Ni3Pd5In8 (Pm-3m)

Ni3Pd5In8 was modelled from NiIn (Pm-3m) by replacing 62.5% of the Ni by Pd in an ordered pattern.

The geometry is from r2SCAN (our DFT code, 500 eV cutoff) under symmetry constraints. Values from the hybrid HSE06 (our DFT code), PBEsol (our DFT code) and the machine-learned potential PET-OMat-S follow a separate relaxation.

Computing times, on virtual CPUs of a shared AMD EPYC server
Method | k-points | One run
r2SCAN (our DFT code) | 5×5×5 | 44 s on 1 CPU
r2SCAN (VASP) | 5×5×5 | not given
PBEsol (our DFT code) | 5×5×5 | 29 s on 1 CPU
r2SCAN (our DFT code, second run) | 5×5×5 | 26 s on 1 CPU
HSE06 (our DFT code) | 5×5×5 | 76 s on 8 CPUs
PET-OMat-S | n/a | under 1 s on 1 CPU
One run is the wall time to compute the 16-atom cell from scratch, at fixed geometry with those k-points, plus any analysis of its bands, orbitals and charges, which differs between methods.

The properties listed below are for a state with no moment on Ni. HSE06 tends to make a metal's bands too wide and its moments too large, so a GGA is often nearer to measurement. The density of states is a broadened average over interpolated bands, and can be 20% or more from the value at the Fermi level itself.

The crystal is cubic (Pm-3m). Its primitive cell in extended XYZ format, in Å:
16
Lattice="6.4352 0 0 0 6.4352 0 0 0 6.4352" pbc="T T T"
Pd 0 0 0
Pd 0 0 3.218
Pd 0 3.218 0
Pd 3.218 0 0
Pd 3.218 3.218 3.218
Ni 0 3.218 3.218
Ni 3.218 0 3.218
Ni 3.218 3.218 0
In 1.628 1.628 1.628
In 1.628 1.628 4.807
In 1.628 4.807 1.628
In 1.628 4.807 4.807
In 4.807 1.628 1.628
In 4.807 1.628 4.807
In 4.807 4.807 1.628
In 4.807 4.807 4.807

Property | r2SCAN | HSE06 | PBEsol | PET-OMat-S
Formation energy (eV/atom) | −0.371 | −0.501 | −0.355 | −0.327
Volume per atom (Å³) | 16.66 | 16.69 | 16.38 | 17.23
Bulk modulus (GPa) | n/a | 130 | 138 | 109
Density of states within 0.4 eV of E_F (states/eV per atom) | 0.36 | 0.28 | 0.38 | n/a
Shear modulus (GPa) | n/a | n/a | 36 | 31
Debye temperature from elasticity (K) | n/a | n/a | 247 | 231

It has no band gap in r2SCAN. It has none in HSE06 either.

At 0 K, PBEsol finds no imaginary vibration at the zone centre. Its r2SCAN energy of mixing from NiIn and PdIn in the Pm-3m structure is +24 meV/atom.